Relaxed structures: RuIrNi2Al4

In RuIrNi2Al4, every Ru atom was replaced by Cu, Rh or Pt. Each began in the structure of RuIrNi2Al4, and the atoms and the lattice relaxed within its symmetry.

RuIrNi2Al4 (Pmm2), relaxed in BLYP (SIESTA):
{"group": "Pmm2", "cell": {"a": 3.055, "b": 4.209, "c": 8.429}, "sites": [["Al", "1c", 0.5, 0, 0.249], ["Al", "1c", 0.5, 0, 0.7454], ["Al", "1d", 0.5, 0.5, 0.5089], ["Al", "1d", 0.5, 0.5, 0.9948], ["Ir", "1b", 0, 0.5, 0.2605], ["Ni", "1a", 0, 0, 0.5039], ["Ni", "1b", 0, 0.5, 0.7454], ["Ru", "1a", 0, 0, 0.992]]}

CuIrNi2Al4 (Pmm2), relaxed in PBEsol (VASP):
{"group": "Pmm2", "cell": {"a": 2.917, "b": 4.141, "c": 8.273}, "sites": [["Al", "1c", 0.5, 0, 0.2605], ["Al", "1c", 0.5, 0, 0.7448], ["Al", "1d", 0.5, 0.5, 0.5075], ["Al", "1d", 0.5, 0.5, 0.9888], ["Cu", "1a", 0, 0, 0.9999], ["Ir", "1b", 0, 0.5, 0.2476], ["Ni", "1a", 0, 0, 0.5035], ["Ni", "1b", 0, 0.5, 0.7474]]}

CuIrNi2Al4 (Pmm2), relaxed in BLYP (SIESTA):
{"group": "Pmm2", "cell": {"a": 2.983, "b": 4.248, "c": 8.49}, "sites": [["Al", "1c", 0.5, 0, 0.2629], ["Al", "1c", 0.5, 0, 0.744], ["Al", "1d", 0.5, 0.5, 0.507], ["Al", "1d", 0.5, 0.5, 0.9887], ["Cu", "1a", 0, 0, 0.9972], ["Ir", "1b", 0, 0.5, 0.246], ["Ni", "1a", 0, 0, 0.5065], ["Ni", "1b", 0, 0.5, 0.7476]]}

RhIrNi2Al4 (Pmm2), relaxed in PBEsol (VASP):
{"group": "Pmm2", "cell": {"a": 2.906, "b": 4.169, "c": 8.316}, "sites": [["Al", "1c", 0.5, 0, 0.2552], ["Al", "1c", 0.5, 0, 0.7413], ["Al", "1d", 0.5, 0.5, 0.5098], ["Al", "1d", 0.5, 0.5, 0.9934], ["Ir", "1b", 0, 0.5, 0.2538], ["Ni", "1a", 0, 0, 0.4982], ["Ni", "1b", 0, 0.5, 0.7523], ["Rh", "1a", 0, 0, 0.9959]]}

RhIrNi2Al4 (Pmm2), relaxed in BLYP (SIESTA):
{"group": "Pmm2", "cell": {"a": 2.98, "b": 4.272, "c": 8.527}, "sites": [["Al", "1c", 0.5, 0, 0.2557], ["Al", "1c", 0.5, 0, 0.741], ["Al", "1d", 0.5, 0.5, 0.5096], ["Al", "1d", 0.5, 0.5, 0.9937], ["Ir", "1b", 0, 0.5, 0.2551], ["Ni", "1a", 0, 0, 0.5007], ["Ni", "1b", 0, 0.5, 0.7499], ["Rh", "1a", 0, 0, 0.9943]]}

PtIrNi2Al4 (Pmm2), relaxed in PBEsol (VASP):
{"group": "Pmm2", "cell": {"a": 2.931, "b": 4.197, "c": 8.359}, "sites": [["Al", "1c", 0.5, 0, 0.264], ["Al", "1c", 0.5, 0, 0.7361], ["Al", "1d", 0.5, 0.5, 0.5099], ["Al", "1d", 0.5, 0.5, 0.9906], ["Ir", "1b", 0, 0.5, 0.2517], ["Ni", "1a", 0, 0, 0.4985], ["Ni", "1b", 0, 0.5, 0.7507], ["Pt", "1a", 0, 0, 0.9985]]}

PtIrNi2Al4 (Pmm2), relaxed in BLYP (SIESTA):
{"group": "Pmm2", "cell": {"a": 3.023, "b": 4.292, "c": 8.554}, "sites": [["Al", "1c", 0.5, 0, 0.2641], ["Al", "1c", 0.5, 0, 0.7353], ["Al", "1d", 0.5, 0.5, 0.51], ["Al", "1d", 0.5, 0.5, 0.9922], ["Ir", "1b", 0, 0.5, 0.2545], ["Ni", "1a", 0, 0, 0.501], ["Ni", "1b", 0, 0.5, 0.7482], ["Pt", "1a", 0, 0, 0.9948]]}
